Relaxed structures: Pb3TiZr2O9

In Pb3TiZr2O9 at 12 GPa, every Ti atom was replaced by Nb or Sn. Each began in the structure of Pb3TiZr2O9, and the atoms and the lattice relaxed at 12 GPa within its symmetry.

Pb3NbZr2O9 (Cmmm), at 12 GPa, relaxed in r2SCAN (VASP):
{"group": "Cmmm", "cell": {"a": 5.741, "b": 17.156, "c": 4.04}, "sites": [["Nb", "2a", 0, 0, 0], ["O", "2d", 0, 0, 0.5], ["O", "4e", 0.25, 0.25, 0], ["O", "4j", 0, 0.3416, 0.5], ["O", "8p", 0.2423, 0.0811, 0], ["Pb", "2c", 0, 0.5, 0.5], ["Pb", "4j", 0, 0.1641, 0.5], ["Zr", "4i", 0, 0.3342, 0]]}

Pb3NbZr2O9 (Cmmm), at 12 GPa, relaxed in PBEsol (Quantum ESPRESSO):
{"group": "Cmmm", "cell": {"a": 5.706, "b": 17.109, "c": 4.011}, "sites": [["Nb", "2a", 0, 0, 0], ["O", "2d", 0, 0, 0.5], ["O", "4e", 0.25, 0.25, 0], ["O", "4j", 0, 0.3445, 0.5], ["O", "8p", 0.2413, 0.0812, 0], ["Pb", "2c", 0, 0.5, 0.5], ["Pb", "4j", 0, 0.1632, 0.5], ["Zr", "4i", 0, 0.3339, 0]]}

Pb3SnZr2O9 (Cmmm), at 12 GPa, relaxed in r2SCAN (VASP):
{"group": "Cmmm", "cell": {"a": 5.728, "b": 17.205, "c": 4.051}, "sites": [["O", "2d", 0, 0, 0.5], ["O", "4e", 0.25, 0.25, 0], ["O", "4j", 0, 0.3428, 0.5], ["O", "8p", 0.2429, 0.0829, 0], ["Pb", "2c", 0, 0.5, 0.5], ["Pb", "4j", 0, 0.1583, 0.5], ["Sn", "2a", 0, 0, 0], ["Zr", "4i", 0, 0.3329, 0]]}

Pb3SnZr2O9 (Cmmm), at 12 GPa, relaxed in PBEsol (Quantum ESPRESSO):
{"group": "Cmmm", "cell": {"a": 5.701, "b": 17.129, "c": 4.036}, "sites": [["O", "2d", 0, 0, 0.5], ["O", "4e", 0.25, 0.25, 0], ["O", "4j", 0, 0.3423, 0.5], ["O", "8p", 0.2439, 0.0832, 0], ["Pb", "2c", 0, 0.5, 0.5], ["Pb", "4j", 0, 0.1592, 0.5], ["Sn", "2a", 0, 0, 0], ["Zr", "4i", 0, 0.3328, 0]]}
